Relaxed structures: WTe2

In a sheet of WTe2, every W atom was replaced by Nb or Mo. Each began in the structure of WTe2, and the atoms and the in-plane lattice relaxed within its symmetry.

A sheet of NbTe2, relaxed in PBE (GPAW):
6
Lattice="6.6609 0 0 0 3.3886 0 0 0 17.2131" pbc="T T F"
Te 1.041 0 6.482
Te 4.328 1.694 6.984
Nb 0.19 1.694 8.533
Nb 2.773 0 8.68
Te 5.296 0 10.23
Te 1.922 1.694 10.731

A sheet of MoTe2, relaxed in PBE (GPAW):
6
Lattice="6.3666 0 0 0 3.4472 0 0 0 17.1617" pbc="T T F"
Te 0.921 0 6.517
Te 4.158 1.724 7.099
Mo 0.26 1.724 8.487
Mo 2.572 0 8.675
Te 5.041 0 10.063
Te 1.911 1.724 10.644
